Crystal record: RuCoNi2 (P4/mmm)

RuCoNi2 was derived from RuCoCu2 (P4/mmm; itself made from RuAl by substitution) by replacing Cu by Ni.

How was it computed?
Our DFT code relaxed the cell in PBEsol, with our DFT code's soft PAW datasets, plane waves to 420 eV, Gaussian smearing of 0.1 eV. A copy was also relaxed with the machine-learned potential SevenNet-l3i5, r2SCAN (our DFT code) and PBE (VASP).

Computing times, on virtual CPUs of a shared Intel Xeon (Granite Rapids) server
Method | k-points | One run
PBEsol (our DFT code) | 14×14×5 | 1.8 min on 1 CPU
PBE (VASP) | 14×14×5 | not given
r2SCAN (our DFT code) | 14×14×5 | 2.4 min on 1 CPU
SevenNet-l3i5 | n/a | under 1 s on 1 CPU
One run is the wall time to compute the 4-atom cell from scratch, at fixed geometry with those k-points, plus any analysis of its bands, orbitals and charges, which differs between methods.

The density of states is a broadened average over interpolated bands, and can be 20% or more from the value at the Fermi level itself. Bulk RuCoNi2 was computed with parallel spins. At its relaxed geometry under PBEsol, the lower of two antiparallel starts ends within 15 meV per magnetic atom, so the true order is left open.

Where are the atoms?
The crystal is tetragonal (P4/mmm). Its primitive cell in POSCAR format:
RuCoNi2
1.0
2.506 0 0
0 2.506 0
0 0 7.1586
Co Ni Ru
1 2 1
Direct
0.5 0.5 0
0 0 0.7607
0 0 0.2394
0.5 0.5 0.5

What does the calculation predict?
Property | PBEsol | SevenNet-l3i5 | r2SCAN | PBE
Formation energy (eV/atom) | 0.119 | 0.064 | n/a | 0.111
Spin moment per atom (μB) | 0.67 | n/a | 0.90 | 0.69
Volume per atom (Å³) | 11.24 | 11.63 | n/a | 11.69
Bulk modulus (GPa) | 254 | 266 | n/a | n/a
Density of states at E_F (states/eV per atom) | 1.44 | n/a | 0.99 | 1.45
Shear modulus (GPa) | 118 | 97 | n/a | n/a
Debye temperature from elasticity (K) | 504 | 461 | n/a | n/a

It has no band gap in PBEsol, and the states at the Fermi level are mainly Ni d, Co d and Ru d.

What is known of its stability?
At 0 K, PBEsol finds no imaginary vibration at the zone centre, though SevenNet-l3i5 finds it unstable, with imaginary vibration in a supercell of 64 atoms (down to 39i cm⁻¹). In PBEsol it is unstable against its elements.